Relaxed structures: Cu2CdSiSSe3

In Cu2CdSiSSe3, one S atom in 4 was replaced by Cl or Te. All runs used one cell of 32 atoms, in which the atoms and the lattice relaxed.

Cl substituting for S in Cu2CdSiSSe3 (Cm), 1 in 4, relaxed in r2SCAN (VASP):
32
Lattice="0 8.2177 0 -7.9985 -4.1088 5.3725 8.1248 -4.1088 5.3645" pbc="T T T"
Se 0.209 4.109 1.328
Cl -0.369 0 1.447
Si 2.128 4.109 2.625
Si -2.084 0 2.71
Cd -2.109 4.109 2.712
Cd 2.241 0 2.811
Se -5.874 -2.308 3.996
Se -5.874 2.308 3.996
Se 2.091 -2.306 4.068
Se -1.954 -1.819 4.084
Se -1.954 1.819 4.084
Se 2.091 2.306 4.068
Cu 0.074 -2.149 5.412
Cu 4.102 -1.959 5.417
Cu -3.954 -1.913 5.442
Cu -3.954 1.913 5.442
Cu 4.102 1.959 5.417
Cu 0.074 2.149 5.412
Se -3.72 -4.109 6.487
S -0.201 -4.109 6.543
Se 0.356 0 6.542
Se 4.295 -4.109 6.589
S -4.191 0 6.643
S 3.906 0 6.587
Si -1.9 -4.109 7.883
Si 2.2 0 7.931
Cd 1.938 -4.109 8.04
Cd -1.916 0 7.963
Se -1.917 -5.917 9.329
Se -1.917 -2.301 9.329
Cu 0.261 -5.474 10.134
Cu 0.261 -2.744 10.134

Cl substituting for S in Cu2CdSiSSe3 (Cm), 1 in 4, relaxed in PBEsol (VASP):
32
Lattice="0 8.1392 0 -7.9264 -4.0696 5.3636 8.053 -4.0696 5.3577" pbc="T T T"
Se 0.192 4.07 1.311
Cl -0.348 0 1.441
Si 2.112 4.07 2.618
Si -2.067 0 2.711
Cd -2.096 4.07 2.696
Cd 2.21 0 2.796
Se -5.808 -2.272 4.006
Se -5.808 2.272 4.006
Se 2.072 -2.268 4.082
Se -1.93 -1.827 4.095
Se -1.93 1.827 4.095
Se 2.072 2.268 4.082
Cu 0.072 -2.132 5.406
Cu -3.907 -1.898 5.437
Cu 4.066 -1.946 5.411
Cu -3.907 1.898 5.437
Cu 4.066 1.946 5.411
Cu 0.072 2.132 5.406
Se -3.705 -4.07 6.466
S -0.183 -4.07 6.527
Se 0.34 0 6.509
Se 4.229 -4.07 6.57
S -4.132 0 6.615
S 3.888 0 6.557
Si -1.883 -4.07 7.885
Cd -1.896 0 7.94
Si 2.184 0 7.915
Cd 1.91 -4.07 8.028
Se -1.908 -5.883 9.335
Se -1.908 -2.256 9.335
Cu 0.256 -5.415 10.105
Cu 0.256 -2.725 10.105

Te substituting for S in Cu2CdSiSSe3 (Cm), 1 in 4, relaxed in r2SCAN (VASP):
32
Lattice="0 8.0824 0 -8.0281 -4.0412 5.4451 8.1166 -4.0412 5.381" pbc="T T T"
Te -0.106 0 1.159
Se 0.258 4.041 1.235
Si 2.101 4.041 2.638
Si -2.043 0 2.731
Cd -2.018 4.041 2.652
Cd 2.159 0 2.767
Se 2.079 -2.275 4.122
Se -2.023 -1.818 4.139
Se -2.023 1.818 4.139
Se 2.079 2.275 4.122
Cu 0.02 -2.123 5.42
Cu 4.116 -1.907 5.423
Cu 4.116 1.907 5.423
Cu 0.02 2.123 5.42
Cu -4.037 -1.897 5.483
Cu -4.037 1.897 5.483
Se -3.756 -4.041 6.611
S -0.22 -4.041 6.648
Se 4.336 -4.041 6.597
Se 0.323 0 6.593
S -4.24 0 6.729
S 3.886 0 6.657
Cd 2.024 -4.041 7.904
Si -1.922 -4.041 7.978
Cd -1.96 0 8.011
Si 2.167 0 7.982
Se 2.167 -6.249 9.38
Se -1.942 -5.825 9.426
Se -1.942 -2.257 9.426
Se 2.167 -1.833 9.38
Cu 0.133 -5.957 10.62
Cu 0.133 -2.125 10.62

Te substituting for S in Cu2CdSiSSe3 (Cm), 1 in 4, relaxed in PBEsol (VASP):
32
Lattice="0 8.0216 0 -7.9632 -4.0108 5.4202 8.0522 -4.0108 5.3581" pbc="T T T"
Te -0.094 0 1.138
Se 0.239 4.011 1.212
Cd -2.003 4.011 2.64
Si 2.087 4.011 2.624
Si -2.024 0 2.72
Cd 2.143 0 2.752
Se 2.061 -2.243 4.121
Se -2.005 -1.821 4.138
Se -2.005 1.821 4.138
Se 2.061 2.243 4.121
Cu 0.021 -2.108 5.399
Cu 4.077 -1.892 5.401
Cu 4.077 1.892 5.401
Cu 0.021 2.108 5.399
Cu -4.003 -1.884 5.461
Cu -4.003 1.884 5.461
Se 4.291 -4.011 6.545
Se 0.305 0 6.544
Se -3.74 -4.011 6.563
S -0.198 -4.011 6.604
S 3.874 0 6.613
S -4.187 0 6.68
Si -1.904 -4.011 7.944
Cd 2.012 -4.011 7.869
Si 2.151 0 7.947
Cd -1.943 0 7.975
Se 2.154 -6.187 9.357
Se -1.931 -5.797 9.403
Se -1.931 -2.225 9.403
Se 2.154 -1.835 9.357
Cu 0.132 -5.908 10.568
Cu 0.132 -2.113 10.568
